Relaxed structures: Mg3ZnO4

Films of Mg3ZnO4 with (11-20) faces were cut to different thicknesses. Each has the bulk's composition, and bare surfaces. Indices refer to the conventional cell of the ordered crystal (R-3m). On the cubic axes of the simpler crystal in which Mg and Zn aren't told apart, (11-20) is of the type {110}. The in-plane lattice was held at the bulk's, and all atoms relaxed.

The (11-20) surface of Mg3ZnO4 (R-3m), 4.5 Å film, relaxed in PBE (VASP):
24
Lattice="10.0026 0.0003 0 -0.913 5.1536 0 0 0 16.0248" pbc="T T F"
O 8.662 0.725 6.529
O 0.428 4.429 6.529
Mg 5.001 0 6.626
Mg 2.266 1.358 6.595
O 5.888 1.898 6.556
Zn -0.457 2.577 6.567
O 3.202 3.255 6.556
Mg 6.824 3.796 6.595
Zn 0 0 8.012
O 3.602 0.647 8.012
Mg 7.289 1.285 8.012
O 0.992 1.944 8.012
Mg 4.545 2.577 8.012
O 8.098 3.21 8.012
Mg 1.801 3.869 8.012
O 5.488 4.507 8.012
Mg 5.001 0 9.399
Mg 2.266 1.358 9.43
Mg 6.824 3.796 9.43
O 8.662 0.725 9.495
O 5.888 1.898 9.469
Zn -0.457 2.577 9.458
O 3.202 3.255 9.469
O 0.428 4.429 9.495

The (11-20) surface of Mg3ZnO4 (R-3m), 6.0 Å film, relaxed in PBE (VASP):
32
Lattice="10.0026 0.0003 0 -0.913 5.1536 0 0 0 17.5373" pbc="T T F"
O 8.63 0.679 6.515
O 0.459 4.475 6.515
Mg 2.275 1.349 6.64
O 5.902 1.909 6.569
O 3.188 3.245 6.569
Mg 6.815 3.805 6.64
Mg 5.001 0 6.67
Zn -0.457 2.577 6.657
Zn 0 0 7.829
Mg 7.284 1.272 7.91
Mg 4.545 2.577 7.902
Mg 1.806 3.882 7.91
O 3.625 0.656 7.968
O 0.965 1.952 7.999
O 8.125 3.202 7.999
O 5.464 4.498 7.968
O 8.581 0.625 9.538
O 0.508 4.529 9.538
Mg 5.001 0 9.635
Mg 2.262 1.305 9.627
O 5.921 1.921 9.57
O 3.169 3.233 9.57
Mg 6.827 3.849 9.627
Zn -0.457 2.577 9.708
Zn 0 0 10.881
Mg 7.271 1.228 10.897
Mg 4.545 2.577 10.867
Mg 1.818 3.925 10.897
O 3.644 0.669 10.968
O 0.916 1.898 11.022
O 8.174 3.256 11.022
O 5.446 4.485 10.968

The (11-20) surface of Mg3ZnO4 (R-3m), 7.6 Å film, relaxed in PBE (VASP):
40
Lattice="10.0026 0.0003 0 -0.913 5.1536 0 0 0 19.0497" pbc="T T F"
O 8.649 0.703 6.528
O 0.441 4.451 6.528
Mg 2.274 1.351 6.623
O 5.897 1.91 6.565
Zn -0.457 2.577 6.603
O 3.192 3.244 6.565
Mg 6.816 3.802 6.623
Mg 5.001 0 6.652
Zn 0 0 7.909
O 3.619 0.647 7.981
Mg 7.277 1.281 7.951
O 0.973 1.95 8.007
Mg 4.545 2.577 7.956
O 8.116 3.204 8.007
Mg 1.813 3.873 7.951
O 5.47 4.507 7.981
Mg 5.001 0 9.525
O 8.592 0.648 9.525
Mg 2.269 1.293 9.525
O 5.887 1.918 9.525
Zn -0.457 2.577 9.525
O 3.203 3.236 9.525
Mg 6.821 3.861 9.525
O 0.498 4.506 9.525
O 0.973 1.95 11.043
O 8.116 3.204 11.043
Zn 0 0 11.14
O 3.619 0.647 11.068
Mg 7.277 1.281 11.099
Mg 4.545 2.577 11.094
Mg 1.813 3.873 11.099
O 5.47 4.507 11.068
Mg 5.001 0 12.398
Mg 2.274 1.351 12.426
Zn -0.457 2.577 12.446
Mg 6.816 3.802 12.426
O 8.649 0.703 12.521
O 5.897 1.91 12.485
O 3.192 3.244 12.485
O 0.441 4.451 12.521
